Relaxed structures: La2Sb

Films of La2Sb with (100) faces were cut to different thicknesses. Each has the bulk's composition, and bare surfaces. The in-plane lattice was held at the bulk's, and all atoms relaxed.

La2Sb (I4/mmm), relaxed in PBE (Quantum ESPRESSO):
{"group": "I4/mmm", "cell": {"a": 4.665, "c": 18.224}, "sites": [["La", "4c", 0, 0.5, 0], ["La", "4e", 0, 0, 0.3211], ["Sb", "4e", 0, 0, 0.1378]]}

The (100) surface of La2Sb (I4/mmm), 4.7 Å film, relaxed in PBE (Quantum ESPRESSO):
12
Lattice="18.2246 0 0 0 4.6652 0 0 0 15.3288" pbc="T T F"
La 0 0 6.061
La 9.112 0 6.396
La 3.449 2.333 6.525
La 14.775 2.333 6.525
Sb 6.806 2.333 6.947
Sb 11.419 2.333 6.947
Sb 2.306 0 8.381
Sb 15.918 0 8.381
La 5.663 0 8.804
La 12.561 0 8.804
La 0 2.333 8.933
La 9.112 2.333 9.268

The (100) surface of La2Sb (I4/mmm), 7.0 Å film, relaxed in PBE (Quantum ESPRESSO):
18
Lattice="18.2246 0 0 0 4.6652 0 0 0 17.6577" pbc="T T F"
La 9.112 0 5.894
La 0 0 6.434
Sb 6.788 2.333 6.495
Sb 11.437 2.333 6.495
La 3.45 2.333 6.777
La 14.775 2.333 6.777
Sb 2.445 0 8.829
La 5.961 0 8.829
La 12.263 0 8.829
Sb 15.78 0 8.829
La 0 2.333 8.829
La 9.112 2.333 8.829
La 3.45 2.333 10.88
La 14.775 2.333 10.88
La 0 0 11.224
Sb 6.788 2.333 11.162
Sb 11.437 2.333 11.162
La 9.112 0 11.764

The (100) surface of La2Sb (I4/mmm), 9.3 Å film, relaxed in PBE (Quantum ESPRESSO):
24
Lattice="18.2246 0 0 0 4.6652 0 0 0 19.9865" pbc="T T F"
La 9.112 0 6.215
La 0 0 6.361
La 3.531 2.333 6.626
La 14.693 2.333 6.626
Sb 6.793 2.333 6.699
Sb 11.432 2.333 6.699
Sb 2.518 0 8.641
Sb 15.706 0 8.641
La 0 2.333 8.573
La 5.915 0 8.973
La 12.31 0 8.973
La 9.112 2.333 9.088
La 0 0 10.899
La 3.198 2.333 11.014
La 15.027 2.333 11.014
Sb 6.594 2.333 11.346
Sb 11.631 2.333 11.346
La 9.112 0 11.414
Sb 2.32 0 13.287
Sb 15.905 0 13.287
La 5.581 0 13.36
La 12.644 0 13.36
La 9.112 2.333 13.625
La 0 2.333 13.772
